Computed properties of CoPd2Ge7Sb (P1)

This crystal was derived from CoNi2Sn8 (P-1) by replacing Sn by Sb, then replacing Ni by Pd, then replacing 87.5% of the Sb by Ge in an ordered pattern.

Our DFT code relaxed the cell in r2SCAN, with our DFT code's soft PAW datasets, plane waves to 500 eV, Gaussian smearing of 0.1 eV. That geometry also served for the hybrid HSE06 (our DFT code). A copy was also relaxed with PBEsol (our DFT code) and the machine-learned potential PET-OMat-S.

Computing times, on virtual CPUs of a shared Intel Xeon server
Method | k-points | One run
r2SCAN (our DFT code) | 6×5×4 | 3.2 min on 2 CPUs
r2SCAN (VASP) | 6×5×4 | not given
PBEsol (our DFT code) | 6×5×4 | 3.9 min on 1 CPU
HSE06 (our DFT code) | 6×5×4 | 3.6 min on 6 CPUs
PET-OMat-S | n/a | 1 s on 1 CPU
PBEsol+DMFT (w2dynamics) | 8×6×6 | not given
One run is the wall time to compute the 11-atom cell from scratch, at fixed geometry with those k-points, plus any analysis of its bands, orbitals and charges, which differs between methods. DMFT's k-points and times are for primitive cells, which can have fewer atoms, and one run covers its bands and all the iterations of its loop.

An atom moved by 1.2 Å as the cell relaxed, so its bonds may not be those that it was built with. The cell's proportions changed by 25% as it relaxed. The properties listed below are for a state with no moment on Co. HSE06 tends to make a metal's bands too wide and its moments too large, so a GGA is often nearer to measurement. The density of states is a broadened average over interpolated bands, and can be 20% or more from the value at the Fermi level itself.

Formation energy (eV/atom): r2SCAN gives 0.033, PBEsol gives −0.111, PET-OMat-S gives −0.077
Volume per atom (Å³): r2SCAN gives 18.32, PBEsol gives 17.91, PET-OMat-S gives 18.85
Density of states within 0.4 eV of E_F (states/eV per atom): r2SCAN gives 0.33, HSE06 gives 0.28, PBEsol gives 0.36

It has no band gap in r2SCAN. It has none in HSE06 either. Dynamical mean-field theory (PBEsol+DMFT in w2dynamics; U = 7.3 eV and J = 0.88 eV on Co d; U = 5.1 eV and J = 0.7 eV on Pd d; a static U of 2 eV on Sb p) describes the paramagnet at 600 K. Such results depend on U and J, and some true Mott insulators stay metals. The paramagnet is a Fermi liquid. It has a mass enhancement of 1.0 and no large unscreened d moment.

At 0 K, PET-OMat-S finds no imaginary vibration in a supercell of 44 atoms. In r2SCAN it is unstable against its elements.

The crystal is triclinic (P1). Its primitive cell in fractional coordinates:
a, b, c = 4.87, 5.97, 7.587 Å; α, β, γ = 75.47°, 74.24°, 75.54°
Co 0.0005 0.9924 0.9975
Pd 0.219 0.2809 0.3907
Pd 0.7557 0.664 0.6057
Ge 0.153 0.3007 0.0559
Ge 0.8751 0.6861 0.9138
Ge 0.2476 0.7933 0.5092
Ge 0.6776 0.3113 0.4966
Ge 0.3527 0.0278 0.7243
Ge 0.6992 0.9747 0.2894
Ge 0.6747 0.2836 0.8572
Sb 0.345 0.6851 0.1598